Relaxed structures: VMoN2

Biaxial strain was applied to VMoN2 in the (0001) plane. Positive strain is tensile. The atoms and the rest of the lattice relaxed, so that the only stress is the imposed one.

VMoN2 (P-6m2), -0.5% biaxial strain in the (0001) plane, relaxed in PBEsol (VASP):
{"group": "P-6m2", "cell": {"a": 2.766, "c": 10.943}, "sites": [["Mo", "2g", 0, 0, 0.3693], ["N", "1e", "2/3", "1/3", 0], ["N", "1f", "2/3", "1/3", 0.5], ["N", "2h", "1/3", "2/3", 0.2363], ["V", "2g", 0, 0, 0.1197]]}

VMoN2 (P-6m2), -0.5% biaxial strain in the (0001) plane, relaxed in r2SCAN (VASP):
{"group": "P-6m2", "cell": {"a": 2.789, "c": 10.99}, "sites": [["Mo", "2g", 0, 0, 0.3691], ["N", "1e", "2/3", "1/3", 0], ["N", "1f", "2/3", "1/3", 0.5], ["N", "2h", "1/3", "2/3", 0.2347], ["V", "2g", 0, 0, 0.1196]]}

VMoN2 (P-6m2), -1% biaxial strain in the (0001) plane, relaxed in PBEsol (VASP):
{"group": "P-6m2", "cell": {"a": 2.752, "c": 10.973}, "sites": [["Mo", "2g", 0, 0, 0.3692], ["N", "1e", "2/3", "1/3", 0], ["N", "1f", "2/3", "1/3", 0.5], ["N", "2h", "1/3", "2/3", 0.2363], ["V", "2g", 0, 0, 0.1196]]}

VMoN2 (P-6m2), -1% biaxial strain in the (0001) plane, relaxed in r2SCAN (VASP):
{"group": "P-6m2", "cell": {"a": 2.775, "c": 11.02}, "sites": [["Mo", "2g", 0, 0, 0.369], ["N", "1e", "2/3", "1/3", 0], ["N", "1f", "2/3", "1/3", 0.5], ["N", "2h", "1/3", "2/3", 0.2347], ["V", "2g", 0, 0, 0.1195]]}

VMoN2 (P-6m2), -1.5% biaxial strain in the (0001) plane, relaxed in PBEsol (VASP):
{"group": "P-6m2", "cell": {"a": 2.738, "c": 11.002}, "sites": [["Mo", "2g", 0, 0, 0.3691], ["N", "1e", "2/3", "1/3", 0], ["N", "1f", "2/3", "1/3", 0.5], ["N", "2h", "1/3", "2/3", 0.2362], ["V", "2g", 0, 0, 0.1195]]}

VMoN2 (P-6m2), -1.5% biaxial strain in the (0001) plane, relaxed in r2SCAN (VASP):
{"group": "P-6m2", "cell": {"a": 2.761, "c": 11.05}, "sites": [["Mo", "2g", 0, 0, 0.3689], ["N", "1e", "2/3", "1/3", 0], ["N", "1f", "2/3", "1/3", 0.5], ["N", "2h", "1/3", "2/3", 0.2346], ["V", "2g", 0, 0, 0.1194]]}

VMoN2 (P-6m2), -1.5% biaxial strain in the (0001) plane, other dimensions held, relaxed in PBEsol (VASP):
{"group": "P-6m2", "cell": {"a": 2.738, "c": 10.914}, "sites": [["Mo", "2g", 0, 0, 0.3691], ["N", "1e", "2/3", "1/3", 0], ["N", "1f", "2/3", "1/3", 0.5], ["N", "2h", "1/3", "2/3", 0.2361], ["V", "2g", 0, 0, 0.1195]]}

VMoN2 (P-6m2), -1.5% biaxial strain in the (0001) plane, other dimensions held, relaxed in r2SCAN (VASP):
{"group": "P-6m2", "cell": {"a": 2.761, "c": 10.959}, "sites": [["Mo", "2g", 0, 0, 0.3689], ["N", "1e", "2/3", "1/3", 0], ["N", "1f", "2/3", "1/3", 0.5], ["N", "2h", "1/3", "2/3", 0.2346], ["V", "2g", 0, 0, 0.1194]]}
